Relaxed structures: Cs2TlBiBr6

Biaxial strain was applied to Cs2TlBiBr6 in the (001) plane. Positive strain is tensile. The atoms and the rest of the lattice relaxed, so that the only stress is the imposed one.

Cs2TlBiBr6 (Fm-3m), unstable to distortion according to a learned potential, relaxed in PBE (VASP):
{"group": "Fm-3m", "cell": {"a": 12.095}, "sites": [["Bi", "4a", 0, 0, 0], ["Br", "24e", 0, 0, 0.2378], ["Cs", "8c", 0.25, 0.25, 0.25], ["Tl", "4b", 0, 0, 0.5]]}

Cs2TlBiBr6 (Fm-3m), -0.8% biaxial strain in the (001) plane, relaxed in PBE (VASP):
{"group": "I4/mmm", "cell": {"a": 8.484, "c": 12.123}, "sites": [["Bi", "2a", 0, 0, 0], ["Br", "4e", 0, 0, 0.2376], ["Br", "8h", 0.2388, 0.2388, 0], ["Cs", "4d", 0, 0.5, 0.25], ["Tl", "2b", 0, 0, 0.5]]}

Cs2TlBiBr6 (Fm-3m), -1.6% biaxial strain in the (001) plane, relaxed in PBE (VASP):
{"group": "I4/mmm", "cell": {"a": 8.416, "c": 12.152}, "sites": [["Bi", "2a", 0, 0, 0], ["Br", "4e", 0, 0, 0.2373], ["Br", "8h", 0.2398, 0.2398, 0], ["Cs", "4d", 0, 0.5, 0.25], ["Tl", "2b", 0, 0, 0.5]]}

Cs2TlBiBr6 (Fm-3m), -2.4% biaxial strain in the (001) plane, relaxed in PBE (VASP):
{"group": "I4/mmm", "cell": {"a": 8.347, "c": 12.182}, "sites": [["Bi", "2a", 0, 0, 0], ["Br", "4e", 0, 0, 0.2371], ["Br", "8h", 0.2407, 0.2407, 0], ["Cs", "4d", 0, 0.5, 0.25], ["Tl", "2b", 0, 0, 0.5]]}

Cs2TlBiBr6 (Fm-3m), -2.4% biaxial strain in the (001) plane, other dimensions held, relaxed in PBE (VASP):
{"group": "I4/mmm", "cell": {"a": 8.347, "c": 12.095}, "sites": [["Bi", "2a", 0, 0, 0], ["Br", "4e", 0, 0, 0.238], ["Br", "8h", 0.2407, 0.2407, 0], ["Cs", "4d", 0, 0.5, 0.25], ["Tl", "2b", 0, 0, 0.5]]}
